Relaxed structures: ZrNb2CrC4

In ZrNb2CrC4, every Nb atom was replaced by Ti, V, Ta or W. Each began in the structure of ZrNb2CrC4, and the atoms and the lattice relaxed within its symmetry.

ZrNb2CrC4 (R3m), spin-polarized, relaxed in r2SCAN (VASP):
{"group": "R3m", "cell": {"a": 3.188, "c": 30.393}, "sites": [["C", "3a", 0, 0, 0.1227], ["C", "3a", 0, 0, 0.3818], ["C", "3a", 0, 0, 0.6234], ["C", "3a", 0, 0, 0.8725], ["Cr", "3a", 0, 0, 0.7512], ["Nb", "3a", 0, 0, 0.2482], ["Nb", "3a", 0, 0, 0.4961], ["Zr", "3a", 0, 0, 0.0041]]}

ZrTa2CrC4 (R3m), spin-polarized, relaxed in PBEsol (VASP):
{"group": "R3m", "cell": {"a": 3.148, "c": 30.022}, "sites": [["C", "3a", 0, 0, 0.1213], ["C", "3a", 0, 0, 0.3833], ["C", "3a", 0, 0, 0.6235], ["C", "3a", 0, 0, 0.8721], ["Cr", "3a", 0, 0, 0.7516], ["Ta", "3a", 0, 0, 0.2484], ["Ta", "3a", 0, 0, 0.4954], ["Zr", "3a", 0, 0, 0.0044]]}

ZrW2CrC4 (R3m), spin-polarized, unstable to distortion according to a learned potential, relaxed in PBEsol (VASP):
{"group": "R3m", "cell": {"a": 3.107, "c": 29.69}, "sites": [["C", "3a", 0, 0, 0.1284], ["C", "3a", 0, 0, 0.378], ["C", "3a", 0, 0, 0.6166], ["C", "3a", 0, 0, 0.8776], ["Cr", "3a", 0, 0, 0.2461], ["W", "3a", 0, 0, 0.5049], ["W", "3a", 0, 0, 0.7518], ["Zr", "3a", 0, 0, 0.9965]]}

ZrV2CrC4 (R3m), held on the lattice of ZrNb2CrC4, spin-polarized, relaxed in r2SCAN (VASP) (doubtful):
{"group": "R3m", "cell": {"a": 3.187, "c": 30.396}, "sites": [["C", "3a", 0, 0, 0.1271], ["C", "3a", 0, 0, 0.3811], ["C", "3a", 0, 0, 0.6187], ["C", "3a", 0, 0, 0.8717], ["Cr", "3a", 0, 0, 0.247], ["V", "3a", 0, 0, 0.5002], ["V", "3a", 0, 0, 0.7546], ["Zr", "3a", 0, 0, 0.9995]]}

ZrV2CrC4 (R3m), held on the lattice of ZrNb2CrC4, spin-polarized, relaxed in PBEsol (VASP):
{"group": "R3m", "cell": {"a": 3.147, "c": 30.047}, "sites": [["C", "3a", 0, 0, 0.1278], ["C", "3a", 0, 0, 0.3814], ["C", "3a", 0, 0, 0.617], ["C", "3a", 0, 0, 0.8735], ["Cr", "3a", 0, 0, 0.246], ["V", "3a", 0, 0, 0.4999], ["V", "3a", 0, 0, 0.7549], ["Zr", "3a", 0, 0, 0.9994]]}
